Rb2ThPbS4 (P2/m)

The starting structure is a calculated one from the Alexandria database (agm004827291).

We optimised the atoms and lattice with plane-wave r2SCAN in our DFT code, keeping the symmetry. For comparison we relaxed it with PBEsol (our DFT code) and the machine-learned potential MACE-MPA-0.

Computing times, on virtual CPUs of a shared Intel Xeon server
Method | k-points | One run
r2SCAN (our DFT code) | 4×7×4 | 76 s on 1 CPU
r2SCAN (VASP) | 4×7×4 | not given
PBEsol (our DFT code) | 4×7×4 | 71 s on 1 CPU
r2SCAN+rVV10 (our DFT code) | 4×7×4 | 72 s on 1 CPU
MS1 (VASP) | 4×7×4 | not given
HSE06 (our DFT code) | 2×3×2 | 78 s on 1 CPU
HSE06 (VASP) | 2×3×2 | not given
MN12-SX (VASP) | 2×4×2 | not given
MACE-MPA-0 | n/a | under 1 s on 1 CPU
One run is the wall time to compute the 8-atom cell from scratch, at fixed geometry with those k-points, plus any analysis of its bands, orbitals and charges, which differs between methods. Semilocal runs correct the energies, forces and stresses of HSE06 (our DFT code) and HSE06 (VASP) for a coarse k-mesh, and a single run's time leaves them out.

The formation energy's elemental references include the S8 molecule.

Monoclinic, P2/m (No. 10), with a = 7.444 Å, b = 4.274 Å, c = 8.004 Å, β = 107.6°
S 2m (0.257, 0, 0.701), 2n (0.284, 1/2, 0.302)
Rb 1a (0, 0, 0), 1e (1/2, 1/2, 0)
Pb 1f (0, 1/2, 1/2)
Th 1g (1/2, 0, 1/2)

Rb has 6 S at 3.29 to 3.48 Å; Th has 6 S at 2.76 to 2.85 Å; Pb has 6 S at 2.99 to 3.00 Å.

At 0 K, PBEsol finds no imaginary vibration at the zone centre.

Property | r2SCAN | PBEsol | MACE-MPA-0
Formation energy (eV/atom) | −1.662 | −1.428 | −1.409
Bulk modulus (GPa) | n/a | 40 | 33
Shear modulus (GPa) | n/a | 22 | 18